Computed properties of Ti2TaNbSi8 (C222)

Ti2TaNbSi8 was built from TiNbSi4 (F222; itself made from TiSi2 by substitution) by replacing 50% of the Nb by Ta in an ordered pattern.

How was it computed?
We optimised the atoms and lattice with plane-wave PBEsol in VASP, keeping the symmetry. For comparison we relaxed it with the machine-learned potential PET-OMat-S.

Computing times, on virtual CPUs of a shared server
Method | k-points | One run
PBEsol (VASP) | 7×6×6 | 2.5 min on 2 CPUs
PET-OMat-S | n/a | under 1 s on 1 CPU
One run is the wall time to compute the 12-atom cell from scratch, at fixed geometry with those k-points, plus any analysis of its bands, orbitals and charges, which differs between methods.

The density of states is a broadened average over interpolated bands, and can be 20% or more from the value at the Fermi level itself. The k-mesh alone can make changes of about 3% in the density of states, so its trend here is hardly resolved.

Where are the atoms?
The crystal is orthorhombic (C222). Its primitive cell in POSCAR format:
Ti2TaNbSi8
1.0
0 0 -4.7788
0.2363 -5.9429 0
-5.9476 -0.0034 0
Si Ti Ta Nb
8 2 1 1
Direct
0.5 0.6618 0.6618
0 0.1616 0.1616
0.5 0.3382 0.3382
0 0.8384 0.8384
0.7504 0.6555 0.1557
0.2496 0.1557 0.6555
0.7504 0.3445 0.8443
0.2496 0.8443 0.3445
0.2506 0.5 0
0.7494 0 0.5
0.5 0 0
0 0.5 0.5

What is known of its stability?
At 0 K, PET-OMat-S finds no imaginary vibration in a supercell of 24 atoms.

What does the calculation predict?
Formation energy (eV/atom): PBEsol gives −0.647, PET-OMat-S gives −0.536
Volume per atom (Å³): PBEsol gives 14.08, PET-OMat-S gives 14.48
Bulk modulus (GPa): PET-OMat-S gives 159
Density of states within 0.4 eV of E_F (states/eV per atom): PBEsol gives 0.28

It has no band gap in PBEsol.